Relaxed structures: IrSi

The outermost plane of Si on both faces of a (100) film of IrSi was replaced by C, Al or Cu. The film has 12 atoms in its cell. They relaxed, at the in-plane lattice that an earlier step gave it.

A (100) film of IrSi, about 8 Å thick, relaxed in PBE:
12
Lattice="3.2719 0 0 0 6.3119 0 0 0 20.6056" pbc="T T F"
Si 2.454 5.882 6.657
Ir 2.454 1.789 7.532
Ir 0.818 4.377 7.513
Si 0.818 0.4 8.51
Si 2.454 3.548 9.277
Ir 2.454 1.277 10.329
Ir 0.818 5.034 10.276
Si 0.818 2.764 11.329
Si 2.454 5.912 12.095
Ir 2.454 1.935 13.093
Ir 0.818 4.523 13.073
Si 0.818 0.43 13.949

A (100) film of IrSi, about 8 Å thick, with C for the outermost Si, relaxed in PBE:
12
Lattice="3.2719 0 0 0 6.3119 0 0 0 20.2917" pbc="T T F"
C 2.454 6.019 6.941
Ir 0.818 4.926 7.23
Ir 2.454 1.805 7.397
Si 0.818 0.632 8.516
Si 2.454 3.55 9.035
Ir 0.818 5.008 10.002
Ir 2.454 1.303 10.29
Si 0.818 2.761 11.257
Si 2.454 5.68 11.775
Ir 0.818 4.507 12.895
Ir 2.454 1.386 13.062
C 0.818 0.293 13.351

A (100) film of IrSi, about 8 Å thick, with Al for the outermost Si, relaxed in PBE:
12
Lattice="3.2719 0 0 0 6.3119 0 0 0 20.2917" pbc="T T F"
Al 2.454 5.763 6.349
Ir 2.454 1.738 7.341
Ir 0.818 4.186 7.433
Si 0.818 0.32 8.316
Si 2.454 3.551 9.14
Ir 2.454 1.277 10.128
Ir 0.818 5.035 10.163
Si 0.818 2.761 11.152
Si 2.454 5.992 11.975
Ir 2.454 2.126 12.859
Ir 0.818 4.574 12.951
Al 0.818 0.549 13.942

A (100) film of IrSi, about 8 Å thick, with Cu for the outermost Si, relaxed in PBE:
12
Lattice="3.2719 0 0 0 6.3119 0 0 0 20.2917" pbc="T T F"
Cu 2.454 5.737 6.541
Ir 2.454 1.831 7.402
Ir 0.818 3.998 7.471
Si 0.818 0.21 8.199
Si 2.454 3.559 9.167
Ir 2.454 1.257 10.125
Ir 0.818 5.055 10.167
Si 0.818 2.753 11.125
Si 2.454 6.102 12.093
Ir 2.454 2.314 12.821
Ir 0.818 4.481 12.889
Cu 0.818 0.575 13.751
